Relaxed structures: YSc4InN6

Biaxial strain was applied to YSc4InN6 in the (001) plane. Positive strain is tensile. Indices refer to the conventional cell of the ordered crystal (Amm2). On the hexagonal axes of the simpler crystal in which Sc and Y aren't told apart, (001) is of the type {11-20}. The atoms and the rest of the lattice relaxed, so that the only stress is the imposed one.

YSc4InN6 (Amm2), relaxed in r2SCAN (VASP):
{"group": "Amm2", "cell": {"a": 4.616, "b": 11.326, "c": 6.569}, "sites": [["In", "2b", 0.5, 0, 0.3263], ["N", "2a", 0, 0, 0.3148], ["N", "2b", 0.5, 0, 0.6802], ["N", "4d", 0, 0.1747, 0.8412], ["N", "4e", 0.5, 0.1716, 0.1627], ["Sc", "4d", 0, 0.1673, 0.1653], ["Sc", "4e", 0.5, 0.1704, 0.8388], ["Y", "2a", 0, 0, 0.6627]]}

YSc4InN6 (Amm2), relaxed in PBEsol (GPAW):
{"group": "Amm2", "cell": {"a": 4.567, "b": 11.227, "c": 6.527}, "sites": [["In", "2b", 0.5, 0, 0.3267], ["N", "2a", 0, 0, 0.3147], ["N", "2b", 0.5, 0, 0.6823], ["N", "4d", 0, 0.1746, 0.841], ["N", "4e", 0.5, 0.1722, 0.1621], ["Sc", "4d", 0, 0.1674, 0.165], ["Sc", "4e", 0.5, 0.1703, 0.8391], ["Y", "2a", 0, 0, 0.6619]]}

YSc4InN6 (Amm2), -2.4% biaxial strain in the (001) plane, relaxed in r2SCAN (VASP):
{"group": "Amm2", "cell": {"a": 4.505, "b": 11.054, "c": 6.752}, "sites": [["In", "2b", 0.5, 0, 0.3287], ["N", "2a", 0, 0, 0.3183], ["N", "2b", 0.5, 0, 0.6799], ["N", "4d", 0, 0.1749, 0.8439], ["N", "4e", 0.5, 0.1724, 0.1592], ["Sc", "4d", 0, 0.1677, 0.1621], ["Sc", "4e", 0.5, 0.1705, 0.8423], ["Y", "2a", 0, 0, 0.6577]]}

YSc4InN6 (Amm2), -2.4% biaxial strain in the (001) plane, relaxed in PBEsol (GPAW):
{"group": "Amm2", "cell": {"a": 4.457, "b": 10.958, "c": 6.711}, "sites": [["In", "2b", 0.5, 0, 0.3291], ["N", "2a", 0, 0, 0.3182], ["N", "2b", 0.5, 0, 0.6829], ["N", "4d", 0, 0.1749, 0.8436], ["N", "4e", 0.5, 0.1729, 0.1585], ["Sc", "4d", 0, 0.1679, 0.1616], ["Sc", "4e", 0.5, 0.1704, 0.8428], ["Y", "2a", 0, 0, 0.6567]]}

YSc4InN6 (Amm2), -1.2% biaxial strain in the (001) plane, relaxed in r2SCAN (VASP):
{"group": "Amm2", "cell": {"a": 4.56, "b": 11.19, "c": 6.661}, "sites": [["In", "2b", 0.5, 0, 0.3277], ["N", "2a", 0, 0, 0.3166], ["N", "2b", 0.5, 0, 0.6798], ["N", "4d", 0, 0.1748, 0.8426], ["N", "4e", 0.5, 0.172, 0.161], ["Sc", "4d", 0, 0.1675, 0.1637], ["Sc", "4e", 0.5, 0.1705, 0.8406], ["Y", "2a", 0, 0, 0.6602]]}

YSc4InN6 (Amm2), -1.2% biaxial strain in the (001) plane, relaxed in PBEsol (GPAW):
{"group": "Amm2", "cell": {"a": 4.512, "b": 11.093, "c": 6.619}, "sites": [["In", "2b", 0.5, 0, 0.3281], ["N", "2a", 0, 0, 0.3165], ["N", "2b", 0.5, 0, 0.6823], ["N", "4d", 0, 0.1747, 0.8424], ["N", "4e", 0.5, 0.1725, 0.1603], ["Sc", "4d", 0, 0.1676, 0.1633], ["Sc", "4e", 0.5, 0.1704, 0.841], ["Y", "2a", 0, 0, 0.6593]]}

YSc4InN6 (Amm2), +1.2% biaxial strain in the (001) plane, relaxed in r2SCAN (VASP):
{"group": "Amm2", "cell": {"a": 4.671, "b": 11.462, "c": 6.476}, "sites": [["In", "2b", 0.5, 0, 0.6752], ["N", "2a", 0, 0, 0.6871], ["N", "2b", 0.5, 0, 0.3191], ["N", "4d", 0, 0.1746, 0.1604], ["N", "4e", 0.5, 0.1713, 0.8355], ["Sc", "4d", 0, 0.1672, 0.833], ["Sc", "4e", 0.5, 0.1703, 0.1631], ["Y", "2a", 0, 0, 0.3346]]}

YSc4InN6 (Amm2), +1.2% biaxial strain in the (001) plane, relaxed in PBEsol (GPAW):
{"group": "Amm2", "cell": {"a": 4.622, "b": 11.362, "c": 6.433}, "sites": [["In", "2b", 0.5, 0, 0.6748], ["N", "2a", 0, 0, 0.6872], ["N", "2b", 0.5, 0, 0.3172], ["N", "4d", 0, 0.1745, 0.1605], ["N", "4e", 0.5, 0.1718, 0.8361], ["Sc", "4d", 0, 0.1672, 0.8332], ["Sc", "4e", 0.5, 0.1702, 0.1629], ["Y", "2a", 0, 0, 0.3353]]}

YSc4InN6 (Amm2), +2.4% biaxial strain in the (001) plane, relaxed in r2SCAN (VASP):
{"group": "Amm2", "cell": {"a": 4.727, "b": 11.598, "c": 6.381}, "sites": [["In", "2b", 0.5, 0, 0.6769], ["N", "2a", 0, 0, 0.6892], ["N", "2b", 0.5, 0, 0.3179], ["N", "4d", 0, 0.1746, 0.1622], ["N", "4e", 0.5, 0.1709, 0.8337], ["Sc", "4d", 0, 0.167, 0.8312], ["Sc", "4e", 0.5, 0.1702, 0.1651], ["Y", "2a", 0, 0, 0.3318]]}

YSc4InN6 (Amm2), +2.4% biaxial strain in the (001) plane, relaxed in PBEsol (GPAW):
{"group": "Amm2", "cell": {"a": 4.677, "b": 11.497, "c": 6.337}, "sites": [["In", "2b", 0.5, 0, 0.6766], ["N", "2a", 0, 0, 0.6893], ["N", "2b", 0.5, 0, 0.3162], ["N", "4d", 0, 0.1744, 0.1622], ["N", "4e", 0.5, 0.1715, 0.8341], ["Sc", "4d", 0, 0.1671, 0.8314], ["Sc", "4e", 0.5, 0.1701, 0.165], ["Y", "2a", 0, 0, 0.3324]]}

YSc4InN6 (Amm2), +2.4% biaxial strain in the (001) plane, other dimensions held, relaxed in r2SCAN (VASP):
{"group": "Amm2", "cell": {"a": 4.727, "b": 11.598, "c": 6.569}, "sites": [["In", "2b", 0.5, 0, 0.6757], ["N", "2a", 0, 0, 0.6868], ["N", "2b", 0.5, 0, 0.3188], ["N", "4d", 0, 0.1748, 0.1601], ["N", "4e", 0.5, 0.1714, 0.836], ["Sc", "4d", 0, 0.1672, 0.8333], ["Sc", "4e", 0.5, 0.1705, 0.1626], ["Y", "2a", 0, 0, 0.3346]]}

YSc4InN6 (Amm2), +2.4% biaxial strain in the (001) plane, other dimensions held, relaxed in PBEsol (GPAW):
{"group": "Amm2", "cell": {"a": 4.677, "b": 11.497, "c": 6.526}, "sites": [["In", "2b", 0.5, 0, 0.6754], ["N", "2a", 0, 0, 0.6868], ["N", "2b", 0.5, 0, 0.3169], ["N", "4d", 0, 0.1747, 0.1602], ["N", "4e", 0.5, 0.172, 0.8366], ["Sc", "4d", 0, 0.1673, 0.8336], ["Sc", "4e", 0.5, 0.1704, 0.1625], ["Y", "2a", 0, 0, 0.3352]]}
